Relaxed structures: Cr3WB4

Biaxial strain was applied to Cr3WB4 in the (001) plane. Positive strain is tensile. Indices refer to the conventional cell of the ordered crystal (Pc). On the tetragonal axes of the simpler crystal in which Cr and W aren't told apart, (001) is of the type {001}. The atoms and the rest of the lattice relaxed, so that the only stress is the imposed one.

Cr3WB4 (Pc), -1.2% biaxial strain in the (001) plane, relaxed in r2SCAN (VASP):
{"group": "Pc", "cell": {"a": 4.149, "b": 4.15, "c": 8.328, "beta": 104.46}, "sites": [["B", "2a", 0.1496, 0.369, 0.8115], ["B", "2a", 0.3469, 0.124, 0.6891], ["B", "2a", 0.665, 0.1194, 0.3189], ["B", "2a", 0.8429, 0.3729, 0.1892], ["Cr", "2a", 0.1999, 0.1279, 0.3929], ["Cr", "2a", 0.6934, 0.3784, 0.893], ["Cr", "2a", 0.8034, 0.1246, 0.6076], ["W", "2a", 0.2989, 0.3744, 0.0977]]}

Cr3WB4 (Pc), -1.2% biaxial strain in the (001) plane, relaxed in PBEsol (VASP):
{"group": "Pc", "cell": {"a": 4.136, "b": 4.137, "c": 8.3, "beta": 104.47}, "sites": [["B", "2a", 0.1494, 0.3687, 0.8116], ["B", "2a", 0.3469, 0.1241, 0.689], ["B", "2a", 0.6655, 0.1193, 0.3196], ["B", "2a", 0.8427, 0.3729, 0.1891], ["Cr", "2a", 0.2003, 0.1284, 0.3926], ["Cr", "2a", 0.6928, 0.3787, 0.8927], ["Cr", "2a", 0.8037, 0.1244, 0.6078], ["W", "2a", 0.2986, 0.3742, 0.0977]]}

Cr3WB4 (Pc), +1.2% biaxial strain in the (001) plane, relaxed in r2SCAN (VASP):
{"group": "Pc", "cell": {"a": 4.25, "b": 4.251, "c": 8.23, "beta": 105.01}, "sites": [["B", "2a", 0.1485, 0.3678, 0.8113], ["B", "2a", 0.3465, 0.1241, 0.6881], ["B", "2a", 0.666, 0.1185, 0.3191], ["B", "2a", 0.8422, 0.373, 0.1882], ["Cr", "2a", 0.2009, 0.1288, 0.393], ["Cr", "2a", 0.6927, 0.3793, 0.893], ["Cr", "2a", 0.8033, 0.1241, 0.6079], ["W", "2a", 0.2998, 0.374, 0.0994]]}

Cr3WB4 (Pc), +1.2% biaxial strain in the (001) plane, relaxed in PBEsol (VASP):
{"group": "Pc", "cell": {"a": 4.237, "b": 4.237, "c": 8.2, "beta": 105.03}, "sites": [["B", "2a", 0.1481, 0.3675, 0.8114], ["B", "2a", 0.3465, 0.1244, 0.6879], ["B", "2a", 0.6666, 0.1181, 0.3197], ["B", "2a", 0.842, 0.3732, 0.1879], ["Cr", "2a", 0.2016, 0.1296, 0.3928], ["Cr", "2a", 0.6919, 0.38, 0.8928], ["Cr", "2a", 0.8038, 0.1236, 0.6081], ["W", "2a", 0.2995, 0.3737, 0.0995]]}

Cr3WB4 (Pc), +2.4% biaxial strain in the (001) plane, relaxed in r2SCAN (VASP):
{"group": "Pc", "cell": {"a": 4.301, "b": 4.301, "c": 8.185, "beta": 105.28}, "sites": [["B", "2a", 0.1479, 0.3673, 0.8112], ["B", "2a", 0.3463, 0.1243, 0.6877], ["B", "2a", 0.6665, 0.118, 0.3192], ["B", "2a", 0.8419, 0.3731, 0.1877], ["Cr", "2a", 0.2014, 0.1293, 0.3929], ["Cr", "2a", 0.6924, 0.3797, 0.893], ["Cr", "2a", 0.8033, 0.1237, 0.6081], ["W", "2a", 0.3002, 0.3738, 0.1003]]}

Cr3WB4 (Pc), +2.4% biaxial strain in the (001) plane, relaxed in PBEsol (VASP):
{"group": "Pc", "cell": {"a": 4.287, "b": 4.288, "c": 8.156, "beta": 105.3}, "sites": [["B", "2a", 0.1475, 0.3668, 0.8112], ["B", "2a", 0.3464, 0.1246, 0.6874], ["B", "2a", 0.6672, 0.1175, 0.3198], ["B", "2a", 0.8416, 0.3733, 0.1875], ["Cr", "2a", 0.2024, 0.1304, 0.3927], ["Cr", "2a", 0.6912, 0.3809, 0.8928], ["Cr", "2a", 0.8039, 0.1232, 0.6083], ["W", "2a", 0.2998, 0.3733, 0.1003]]}

Cr3WB4 (Pc), +2.4% biaxial strain in the (001) plane, other dimensions held, relaxed in r2SCAN (VASP):
{"group": "Pc", "cell": {"a": 4.301, "b": 4.301, "c": 8.29, "beta": 105.07}, "sites": [["B", "2a", 0.1486, 0.368, 0.8113], ["B", "2a", 0.3464, 0.1242, 0.6881], ["B", "2a", 0.6657, 0.1185, 0.3185], ["B", "2a", 0.8423, 0.3731, 0.1882], ["Cr", "2a", 0.2008, 0.1289, 0.3926], ["Cr", "2a", 0.6925, 0.3793, 0.8927], ["Cr", "2a", 0.8035, 0.124, 0.6085], ["W", "2a", 0.3002, 0.3741, 0.1]]}

Cr3WB4 (Pc), +2.4% biaxial strain in the (001) plane, other dimensions held, relaxed in PBEsol (VASP):
{"group": "Pc", "cell": {"a": 4.287, "b": 4.288, "c": 8.26, "beta": 105.09}, "sites": [["B", "2a", 0.1483, 0.3676, 0.8114], ["B", "2a", 0.3464, 0.1245, 0.6879], ["B", "2a", 0.6662, 0.1182, 0.3191], ["B", "2a", 0.8421, 0.3733, 0.188], ["Cr", "2a", 0.2016, 0.1297, 0.3925], ["Cr", "2a", 0.6916, 0.3801, 0.8926], ["Cr", "2a", 0.804, 0.1236, 0.6086], ["W", "2a", 0.2998, 0.3737, 0.1]]}
